LaNiRuIn2 (P4/nmm)

LaNiRuIn2 was derived from LaNiRuSn2 (P4/nmm) by replacing Sn by In.

We optimised the atoms and lattice with plane-wave r2SCAN in VASP, keeping the symmetry. For comparison we relaxed it with PBEsol (VASP) and the machine-learned potential PET-OMat-S.

Computing times, on virtual CPUs of a shared Intel Xeon server
Method | k-points | One run
r2SCAN (VASP) | 7×7×3 | not given
r2SCAN (GPAW) | 7×7×3 | 48 min on 8 CPUs
PBEsol (VASP) | 7×7×3 | not given
LAK (VASP) | 7×7×3 | not given
PET-OMat-S | n/a | under 1 s on 1 CPU
One run is the wall time to compute the 10-atom cell from scratch, at fixed geometry with those k-points, plus any analysis of its bands, orbitals and charges, which differs between methods.

A machine-learned potential finds that this structure, once disturbed, distorts and gains at least 17 meV per atom. The properties listed below are for a state with no moment on Ni. The density of states is a broadened average over interpolated bands, and can be 20% or more from the value at the Fermi level itself.

{"space_group": "P4/nmm (No. 129, origin choice 1)", "abc_angstrom": [4.723, 4.723, 9.592], "angles": [90, 90, 90], "sites": [["Ni", "2c", 0, 0.5, 0.4044], ["Ru", "2a", 0, 0, 0], ["In", "2b", 0, 0, 0.5], ["In", "2c", 0, 0.5, 0.1416], ["La", "2c", 0.5, 0, 0.2097]]}

Formation energy (eV/atom): r2SCAN gives −0.316, PBEsol gives −0.232, PET-OMat-S gives −0.233
Volume per atom (Å³): r2SCAN gives 21.40, PBEsol gives 20.81, PET-OMat-S gives 21.80
Density of states at E_F (states/eV per atom): r2SCAN gives 0.47, PBEsol gives 0.53

It has no band gap in r2SCAN. r2SCAN-L in the program VASP has no result, as it failed a test of convergence.

At 0 K, PET-OMat-S finds it unstable, with imaginary vibration at the zone centre (down to 33i cm⁻¹).